Rh4CoSi2 (R-3m)

This crystal was modelled from Rh4NiSi2 (R-3m) by replacing Ni by Co.

r2SCAN: meta-GGA DFT (our DFT code), gave the structure
PBEsol: plane-wave DFT (our DFT code), relaxed for itself
LDA+SOC: plane-wave DFT (VASP), at the r2SCAN geometry
MACE-MPA-0: machine-learned potential, relaxed for itself

Computing times, on virtual CPUs of a shared AMD EPYC server
Method | k-points | One run
r2SCAN (our DFT code) | 11×11×11 | 3.4 min on 1 CPU
PBEsol (our DFT code) | 11×11×11 | 90 s on 1 CPU
LDA+SOC (VASP) | 11×11×11 | not given
r2SCAN (our DFT code, second run) | 11×11×11 | 96 s on 1 CPU
MACE-MPA-0 | n/a | under 1 s on 1 CPU
One run is the wall time to compute the 7-atom cell from scratch, at fixed geometry with those k-points, plus any analysis of its bands, orbitals and charges, which differs between methods.

r2SCAN tends to overstate a metal's moments. The density of states is a broadened average over interpolated bands, and can be 20% or more from the value at the Fermi level itself. Bulk Rh4CoSi2 was computed with parallel spins. At its relaxed geometry under PBEsol, the lower of two antiparallel starts ends within 15 meV per magnetic atom, so the true order is left open.

The crystal is trigonal (R-3m). Its primitive cell in extended XYZ format, in Å:
7
Lattice="-4.0526 0 0 2.0263 -3.5097 0 2.0263 1.1699 6.5994" pbc="T T T"
Si 0 0 4.917
Si 0 -2.34 1.682
Co 0 0 0
Rh 0 0 2.509
Rh 0 -2.34 4.091
Rh -2.026 -1.17 0.866
Rh 2.026 -1.17 5.734

Property | r2SCAN | PBEsol | LDA+SOC | MACE-MPA-0
Formation energy (eV/atom) | −0.591 | −0.549 | n/a | −0.554
Spin moment per atom (μB) | 0.34 | 0.33 | 0.31 | n/a
Volume per atom (Å³) | 13.41 | 13.24 | n/a | 13.65
Bulk modulus (GPa) | 228 | 232 | n/a | 224
Density of states at E_F (states/eV per atom) | 0.49 | 0.96 | 1.05 | n/a
Shear modulus (GPa) | 86 | 89 | n/a | 79
Debye temperature from elasticity (K) | 427 | 434 | n/a | 411
Highest phonon at Γ (cm⁻¹) | n/a | 331 | n/a | 308

It has no band gap in r2SCAN, and the states at the Fermi level are mainly Rh d and Co d.

At 0 K, PBEsol finds no imaginary vibration at the zone centre.